Tetragonal Cs4RbCuO2Se from first principles

The starting structure is a calculated one from the Open Quantum Materials Database.

Structure relaxed by r2SCAN in our DFT code. Also run on that structure: the hybrid HSE06 (our DFT code) and the hybrid DD-r2SCANH+SOC (our DFT code). Relaxed separately: PBEsol (our DFT code).

Computing times, on virtual CPUs of a shared AMD EPYC server
Method | k-points | One run
r2SCAN (our DFT code) | 5×5×3 | 37 s on 1 CPU
PBEsol (our DFT code) | 5×5×3 | 23 s on 1 CPU
r2SCAN+D4 (our DFT code) | 5×5×3 | 51 s on 2 CPUs
mBEEF (VASP) | 5×5×3 | not given
HSE06 (our DFT code) | 3×3×2 | 51 s on 1 CPU
DD-r2SCANH+SOC (our DFT code) | 3×3×2 | 3.5 min on 4 CPUs
One run is the wall time to compute the 9-atom cell from scratch, at fixed geometry with those k-points, plus any analysis of its bands, orbitals and charges, which differs between methods. One run of DD-r2SCANH+SOC (our DFT code) leaves out the run for its permittivity. Semilocal runs correct the energies, forces and stresses of HSE06 (our DFT code) for a coarse k-mesh, and a single run's time leaves them out.

DD-r2SCANH is a dielectric-dependent global hybrid on r2SCAN, whose share of exact exchange is 1/ε∞. By the cell's electronic permittivity in r2SCAN, 1/ε∞ is 29.9%. The HSE06 k-mesh is coarse, which can put its gap about 0.05 eV off.

data_Cs4RbCuO2Se
_symmetry_space_group_name_H-M 'P4/mmm'
_symmetry_Int_Tables_number 123
_cell_length_a 5.898
_cell_length_b 5.898
_cell_length_c 9.099
_cell_angle_alpha 90
_cell_angle_beta 90
_cell_angle_gamma 90
loop_
_atom_site_label
_atom_site_fract_x
_atom_site_fract_y
_atom_site_fract_z
O1 0 0 0.3036
Cu1 0 0 0.5
Se1 0.5 0.5 0
Rb1 0 0 0
Cs1 0 0.5 0.2616

Cs has 2 O at 2.97 and 2 Se at 3.79 Å.

At 0 K, r2SCAN finds a vibration that is very soft or unstable, though local-orbital PBEsol in the program CP2K finds no imaginary vibration at the zone centre.

Property | Method and value
Band gap (eV) | r2SCAN gives 1.03, HSE06 gives 2.02, PBEsol gives 0.77, DD-r2SCANH+SOC gives 3.27
Formation energy (eV/atom) | r2SCAN gives −1.191, PBEsol gives −1.065
Volume per atom (Å³) | r2SCAN gives 35.17, PBEsol gives 33.90
Bulk modulus (GPa) | PBEsol gives 22
Harmonic-mean electron mass (m_e) | r2SCAN gives 0.537, HSE06 gives 0.488, PBEsol gives 0.464
Shear modulus (GPa) | PBEsol gives 8
Debye temperature from elasticity (K) | PBEsol gives 139

In r2SCAN the gap is nearly direct; the valence edge is mainly O p and Cu d.